Crystal record: BaSrSnS4 (Ama2)

BaSrSnS4 was modelled from Sr2SnS4 (Ama2) by replacing 50% of the Sr by Ba in an ordered pattern.

How was it computed?
Structure relaxed by HSE06 in a DFT program. Relaxed separately: r2SCAN and r2SCAN+SOC.

Computing times, on virtual CPUs of a shared AMD EPYC server
Method | k-points | One run
HSE06 | 2×3×3 | 67 s on 2 CPUs
r2SCAN | 3×4×4 | 95 s on 1 CPU
r2SCAN+SOC | 3×4×4 | 94 s on 2 CPUs
HISS | 2×3×3 | 88 s on 2 CPUs
One run is the wall time to compute the 14-atom cell from scratch, at fixed geometry with those k-points, plus any analysis of its bands, orbitals and charges, which differs between methods. Semilocal runs correct the energies, forces and stresses of HSE06 and HISS for a coarse k-mesh, and a single run's time leaves them out.

The formation energy's elemental references include the S8 molecule. The HSE06 k-mesh is coarse, which can put its gap about 0.05 eV off.

Where are the atoms?
data_BaSrSnS4
_symmetry_space_group_name_H-M 'Ama2'
_symmetry_Int_Tables_number 40
_cell_length_a 9.916
_cell_length_b 10.709
_cell_length_c 7.681
_cell_angle_alpha 90
_cell_angle_beta 90
_cell_angle_gamma 90
loop_
_atom_site_label
_atom_site_fract_x
_atom_site_fract_y
_atom_site_fract_z
S1 0.25 0.0629 0.8264
S2 0.75 0.0728 0.2473
S3 0.0549 0.2645 0.1472
Sr1 0 0 0.0213
Ba1 0.25 0.1837 0.4638
Sn1 0.75 0.2339 0.465

What does the calculation predict?
Property | Method and value
Band gap (eV) | HSE06 gives 3.63, r2SCAN gives 3.04, r2SCAN+SOC gives 3.02
Formation energy (eV/atom) | HSE06 gives −1.575, r2SCAN gives −1.681, r2SCAN+SOC gives −1.679
Volume per atom (Å³) | HSE06 gives 29.13, r2SCAN gives 29.04, r2SCAN+SOC gives 29.03
Harmonic-mean electron mass (m_e) | r2SCAN gives 0.520, r2SCAN+SOC gives 0.519
Harmonic-mean hole mass (m_e) | r2SCAN+SOC gives 0.77

In HSE06 the gap is direct.

What is known of its stability?
At 0 K, HSE06 finds no imaginary vibration at the zone centre. Its HSE06 energy of mixing from Sr2SnS4 and Ba2SnS4 in the Ama2 structure is −4 meV/atom.